Computed properties of HgSbS2 (P3m1)

HgSbS2 was modelled from AuSbSe2 (P3m1; itself made from ZnTe by substitution) by replacing Au by Hg, then replacing Se by S.

Structure relaxed by PBE in the program Quantum ESPRESSO.

Computing times, on virtual CPUs of a shared server
Method | k-points | One run
PBE (Quantum ESPRESSO) | 9×9×5 | 2.2 min on 1 CPU
r2SCAN (VASP) | 9×9×5 | not given
One run is the wall time to compute the 4-atom cell from scratch, at fixed geometry with those k-points, plus any analysis of its bands, orbitals and charges, which differs between methods.

A machine-learned potential finds that this structure, once disturbed, distorts and gains at least 153 meV per atom. The density of states is a broadened average over interpolated bands, and can be 20% or more from the value at the Fermi level itself. In a related crystal, the density of states at E_F and mean Fermi velocity still moved on a denser k-mesh. The formation energy's elemental references include the S8 molecule. The Fermi velocity is from interpolated bands, which at times puts it 10 to 20% too low.

{"space_group": "P3m1 (No. 156)", "abc_angstrom": [4.839, 4.839, 5.934], "angles": [90, 90, 120], "sites": [["S", "1b", 0.3333, 0.6667, 0.3741], ["S", "1c", 0.6667, 0.3333, 0.9369], ["Sb", "1b", 0.3333, 0.6667, 0.9717], ["Hg", "1c", 0.6667, 0.3333, 0.4674]]}

Property | PBE
Formation energy (eV/atom) | 0.059
Volume per atom (Å³) | 30.09
Density of states at E_F (states/eV per atom) | 0.73
Mean Fermi velocity (10⁵ m/s) | 2.5

It has no band gap in PBE, and the states at the Fermi level are mainly S p, Sb p and Hg s. The machine-learned potential SevenNet-0 has no result, as it relaxes the crystal to another structure.

In PBE it is unstable against its elements.